Relaxed structures: Cd3ZnS2Te2

In Cd3ZnS2Te2, one S atom in 8 (next to 4 Cd) was replaced by P, As or I. All runs used one cell of 32 atoms, in which the atoms and the lattice relaxed.

P substituting for S (next to 4 Cd) in Cd3ZnS2Te2 (Pm), 1 in 8, relaxed in r2SCAN:
32
Lattice="6.1191 0 -8.5882 -6.1375 -8.5852 -0.0129 -6.1375 8.5852 -0.0129" pbc="T T T"
Te 1.436 -4.277 -6.49
Te -4.687 0.02 -6.479
Te 1.436 -0.016 -6.49
Te 1.451 4.273 -6.466
Cd -2.903 -2.146 -6.357
Cd -2.882 -6.461 -6.339
Cd -2.882 2.168 -6.339
Cd -2.848 6.439 -6.304
P -7.725 -2.146 -4.182
S -1.598 -2.146 -4.182
S -1.579 2.133 -4.177
S -7.716 2.16 -4.19
Cd -0.173 -4.286 -4.14
Cd -6.358 -0.055 -4.133
Cd -0.173 -0.007 -4.14
Cd -0.221 4.347 -4.12
Cd -3.251 6.439 -2.307
Cd -3.241 -6.458 -2.226
S -4.655 -4.31 -2.155
Cd -3.265 -2.146 -2.228
S -4.655 0.018 -2.155
Cd -3.241 2.166 -2.226
S 1.444 0.004 -2.132
S -4.694 4.289 -2.145
Zn -5.959 -4.284 -0.232
Zn -12.095 -0.001 -0.208
Zn -5.959 -0.009 -0.232
Zn -5.958 4.293 -0.195
Te -7.501 -6.435 -0.119
Te -7.509 -2.146 -0.133
Te -7.501 2.143 -0.119
Te -7.509 6.439 -0.13

P substituting for S (next to 4 Cd) in Cd3ZnS2Te2 (Pm), 1 in 8, relaxed in PBEsol:
32
Lattice="6.0636 0 -8.5143 -6.0788 -8.5003 -0.0106 -6.0788 8.5003 -0.0106" pbc="T T T"
Te 1.423 -4.232 -6.436
Te -4.643 0.019 -6.419
Te 1.423 -0.018 -6.436
Te 1.436 4.231 -6.408
Cd -2.856 -6.397 -6.274
Cd -2.873 -2.125 -6.292
Cd -2.856 2.147 -6.274
Cd -2.82 6.375 -6.244
Cd -0.166 -4.243 -4.11
P -7.648 -2.125 -4.137
S -1.577 -2.125 -4.14
Cd -6.292 -0.05 -4.099
Cd -0.166 -0.007 -4.11
S -7.637 2.137 -4.146
S -1.559 2.113 -4.136
Cd -0.213 4.301 -4.089
Cd -3.22 6.375 -2.28
Cd -3.207 -6.394 -2.202
Cd -3.231 -2.125 -2.207
Cd -3.207 2.144 -2.202
S -4.607 -4.268 -2.144
S -4.607 0.018 -2.144
S 1.434 0.004 -2.121
S -4.644 4.246 -2.132
Zn -5.903 -4.24 -0.234
Zn -11.98 0 -0.206
Zn -5.903 -0.01 -0.234
Zn -5.901 4.25 -0.195
Te -7.434 -6.371 -0.108
Te -7.446 -2.125 -0.125
Te -7.434 2.121 -0.108
Te -7.443 6.375 -0.122

As substituting for S (next to 4 Cd) in Cd3ZnS2Te2 (Pm), 1 in 8, relaxed in r2SCAN:
32
Lattice="6.1263 0 -8.5907 -6.1465 -8.6245 -0.0142 -6.1465 8.6245 -0.0142" pbc="T T T"
Te 1.43 -4.309 -6.491
Te -4.68 0.019 -6.494
Te 1.43 -0.004 -6.491
Te 1.467 4.293 -6.48
Cd -2.91 -2.156 -6.368
Cd -2.904 6.468 -6.36
Cd -2.892 -6.492 -6.344
Cd -2.892 2.18 -6.344
As -7.717 -2.156 -4.18
S -1.605 -2.156 -4.189
S -1.586 2.124 -4.18
S -7.732 2.189 -4.194
Cd -0.181 -4.294 -4.143
Cd -6.324 0.015 -4.137
Cd -0.181 -0.018 -4.143
Cd -0.178 4.297 -4.122
Cd -3.31 6.468 -2.258
Cd -3.24 -6.495 -2.219
Cd -3.274 -2.156 -2.234
Cd -3.24 2.183 -2.219
S -4.645 -4.338 -2.145
S -4.645 0.026 -2.145
S 1.434 0.013 -2.129
S -4.712 4.299 -2.144
Zn -5.97 -4.309 -0.234
Zn -12.125 0.005 -0.206
Zn -5.97 -0.003 -0.234
Zn -5.978 4.307 -0.191
Te -7.509 -6.462 -0.118
Te -7.508 -2.156 -0.143
Te -7.509 2.15 -0.118
Te -7.514 6.468 -0.145

As substituting for S (next to 4 Cd) in Cd3ZnS2Te2 (Pm), 1 in 8, relaxed in PBEsol:
32
Lattice="6.0717 0 -8.5224 -6.0872 -8.5379 -0.0108 -6.0872 8.5379 -0.0108" pbc="T T T"
Te 1.419 -4.264 -6.44
Te -4.636 0.018 -6.436
Te 1.419 -0.005 -6.44
Te 1.451 4.251 -6.425
Cd -2.863 -6.426 -6.281
Cd -2.877 -2.134 -6.306
Cd -2.863 2.157 -6.281
Cd -2.868 6.403 -6.311
S -7.653 2.168 -4.151
Cd -0.172 -4.25 -4.114
As -7.643 -2.134 -4.139
S -1.584 -2.134 -4.15
Cd -6.258 0.021 -4.104
Cd -0.172 -0.019 -4.114
S -1.566 2.101 -4.14
Cd -0.171 4.248 -4.093
Cd -3.205 -6.429 -2.197
Cd -3.24 -2.134 -2.216
Cd -3.205 2.16 -2.197
Cd -3.276 6.403 -2.23
S -4.598 -4.294 -2.133
S -4.598 0.025 -2.133
S 1.425 0.015 -2.119
S -4.662 4.254 -2.129
Zn -5.914 -4.264 -0.234
Zn -12.007 0.007 -0.202
Zn -5.914 -0.005 -0.234
Zn -5.92 4.262 -0.191
Te -7.443 -6.396 -0.105
Te -7.445 -2.134 -0.13
Te -7.443 2.127 -0.105
Te -7.445 6.403 -0.141

I substituting for S (next to 4 Cd) in Cd3ZnS2Te2 (Pm), 1 in 8, relaxed in r2SCAN:
32
Lattice="6.1586 0 -8.6829 -6.1799 -8.7612 -0.015 -6.1799 8.7612 -0.015" pbc="T T T"
Cd 3.023 -2.19 -6.759
Te -4.683 0 -6.611
Te 1.497 4.38 -6.596
Te 1.428 -4.443 -6.548
Te 1.428 0.062 -6.548
Cd -2.901 -6.564 -6.435
Cd -2.91 -2.19 -6.401
Cd -2.901 2.184 -6.435
I -7.766 -2.19 -4.26
S -1.633 -6.485 -4.225
Cd -0.193 -4.328 -4.174
S -1.619 -2.19 -4.224
Cd -0.193 -0.053 -4.174
Cd -6.113 0.398 -4.218
S -1.633 2.104 -4.225
Cd 0.067 3.983 -4.203
Cd -3.294 -2.19 -2.266
Cd -3.271 -6.581 -2.221
S 1.445 0.027 -2.153
Cd -3.271 2.201 -2.221
S -4.735 4.354 -2.168
S -4.682 -4.394 -2.141
S -4.682 0.014 -2.141
Cd -3.495 6.571 -1.876
Zn -6.032 -8.725 -0.219
Zn -6.017 -4.407 -0.213
Zn -6.017 0.026 -0.213
Zn -6.032 4.344 -0.219
Te -7.51 6.571 -0.2
Te -7.553 -6.567 -0.129
Te -7.512 -2.19 -0.086
Te -7.553 2.186 -0.129

I substituting for S (next to 4 Cd) in Cd3ZnS2Te2 (Pm), 1 in 8, relaxed in PBEsol:
32
Lattice="6.1014 0 -8.6033 -6.1195 -8.6746 -0.0127 -6.1195 8.6746 -0.0127" pbc="T T T"
Cd 3 -2.169 -6.679
Te 1.413 -4.403 -6.487
Te -4.635 -0.001 -6.547
Te 1.413 0.066 -6.487
Te 1.484 4.338 -6.534
Cd -2.871 -6.498 -6.365
Cd -2.871 2.161 -6.365
Cd -2.879 -2.169 -6.334
S -1.613 -6.421 -4.178
I -7.684 -2.169 -4.215
S -1.599 -2.169 -4.179
Cd -6.062 0.379 -4.18
S -1.613 2.084 -4.178
Cd 0.058 3.958 -4.167
Cd -0.188 -4.286 -4.141
Cd -0.188 -0.051 -4.141
Cd -3.237 -6.515 -2.196
Cd -3.258 -2.169 -2.241
Cd -3.237 2.178 -2.196
S -4.684 4.31 -2.155
S -4.632 -4.35 -2.128
S -4.632 0.012 -2.128
S 1.435 0.027 -2.143
Cd -3.451 6.506 -1.876
Zn -5.972 -8.64 -0.218
Zn -5.959 -4.362 -0.214
Zn -5.959 0.025 -0.214
Zn -5.972 4.302 -0.218
Te -7.44 6.506 -0.191
Te -7.484 -6.502 -0.119
Te -7.444 -2.169 -0.079
Te -7.484 2.164 -0.119
